Relaxed structures: NiAgCu2In2

Films of NiAgCu2In2 with (11-20) faces were cut to different thicknesses. Each has the bulk's composition, and bare surfaces. The in-plane lattice was held at the bulk's, and all atoms relaxed.

The (11-20) surface of NiAgCu2In2 (P3m1), 4.4 Å film, relaxed in r2SCAN:
12
Lattice="5.4572 0 0 0 7.643 0 0 0 15.1938" pbc="T T F"
In 0.907 6.671 6.21
In 4.344 1.271 6.318
Ag 0.146 3.882 6.367
Cu 3.608 6.046 6.48
Cu 2.88 3.629 6.814
Ni 1.758 1.43 7.018
Ni 1.758 5.252 8.176
Cu 2.88 7.45 8.38
Cu 3.608 2.224 8.713
Ag 0.146 0.061 8.827
In 4.344 5.092 8.876
In 0.907 2.85 8.984

The (11-20) surface of NiAgCu2In2 (P3m1), 4.4 Å film, relaxed in PBEsol:
12
Lattice="5.42 0 0 0 7.5995 0 0 0 15.1938" pbc="T T F"
In 0.923 6.611 6.202
In 4.313 1.261 6.319
Ag 0.133 3.854 6.41
Cu 3.605 6.021 6.495
Cu 2.847 3.624 6.812
Ni 1.729 1.428 6.987
Ni 1.729 5.227 8.206
Cu 2.847 7.424 8.381
Cu 3.605 2.221 8.699
Ag 0.133 0.055 8.783
In 4.313 5.061 8.875
In 0.923 2.811 8.992

The (11-20) surface of NiAgCu2In2 (P3m1), 6.6 Å film, relaxed in r2SCAN:
18
Lattice="5.4572 0 0 0 7.643 0 0 0 17.3875" pbc="T T F"
In 4.116 1.433 6.181
In 2.722 6.308 6.167
Ag 5.108 4.112 6.342
Cu 0.172 6.66 6.607
Ni 1.44 1.164 6.742
Cu 2.282 3.59 6.828
Ag 4.658 0.028 8.694
Cu 2.994 2.06 8.694
In 0.422 2.597 8.694
In 3.725 4.968 8.694
Ni 0.983 5.181 8.694
Cu 1.922 7.42 8.694
Ni 1.44 1.164 10.645
Cu 2.282 3.59 10.56
Cu 0.172 6.66 10.78
Ag 5.108 4.112 11.046
In 4.116 1.433 11.207
In 2.722 6.308 11.22

The (11-20) surface of NiAgCu2In2 (P3m1), 6.6 Å film, relaxed in PBEsol:
18
Lattice="5.42 0 0 0 7.5995 0 0 0 17.3875" pbc="T T F"
In 2.772 6.277 6.124
In 4.117 1.433 6.205
Ag 5.004 4.109 6.389
Cu 0.234 6.612 6.619
Ni 1.456 1.152 6.76
Cu 2.219 3.579 6.826
Ag 4.642 0.003 8.694
Cu 2.983 2.04 8.694
In 0.411 2.58 8.694
In 3.607 4.944 8.694
Ni 0.893 5.161 8.694
Cu 1.931 7.345 8.694
Ni 1.456 1.152 10.628
Cu 2.219 3.579 10.561
Cu 0.234 6.612 10.768
Ag 5.004 4.109 10.999
In 4.117 1.433 11.183
In 2.772 6.277 11.264

The (11-20) surface of NiAgCu2In2 (P3m1), 8.8 Å film, relaxed in r2SCAN:
24
Lattice="5.4572 0 0 0 7.643 0 0 0 19.5813" pbc="T T F"
In 3.907 1.237 6.219
In 2.248 6.357 6.174
Ag 5.316 3.71 6.521
Cu 5.112 6.517 6.547
Ni 1.18 1.11 6.73
Cu 2.514 3.543 6.738
Ni 1.131 5.277 8.31
In 3.807 5.185 8.536
Cu 3.939 2.486 8.644
Cu 2.537 0.113 8.764
Ag 5.234 0.115 8.854
In 1.276 2.566 8.851
Ag 5.234 3.936 10.727
In 1.276 6.388 10.731
Cu 2.537 3.934 10.817
Cu 3.939 6.307 10.937
In 3.807 1.364 11.045
Ni 1.131 1.455 11.271
Cu 2.514 7.364 12.844
Ni 1.18 4.932 12.852
Cu 5.112 2.696 13.035
Ag 5.316 7.532 13.06
In 2.248 2.536 13.408
In 3.907 5.058 13.362

The (11-20) surface of NiAgCu2In2 (P3m1), 8.8 Å film, relaxed in PBEsol:
24
Lattice="5.42 0 0 0 7.5995 0 0 0 19.5813" pbc="T T F"
In 3.886 1.234 6.245
In 2.24 6.307 6.179
Ag 5.278 3.694 6.551
Cu 5.075 6.474 6.558
Ni 1.173 1.099 6.739
Cu 2.499 3.528 6.747
Ni 1.122 5.259 8.325
In 3.783 5.153 8.547
Cu 3.91 2.472 8.655
Cu 2.517 0.105 8.763
In 1.259 2.558 8.848
Ag 5.199 0.114 8.856
Ag 5.199 3.914 10.725
In 1.259 6.358 10.734
Cu 2.517 3.905 10.819
Cu 3.91 6.272 10.926
In 3.783 1.354 11.034
Ni 1.122 1.459 11.256
Ni 1.173 4.899 12.842
Cu 2.499 7.328 12.835
Cu 5.075 2.674 13.023
Ag 5.278 7.493 13.03
In 3.886 5.034 13.337
In 2.24 2.508 13.402
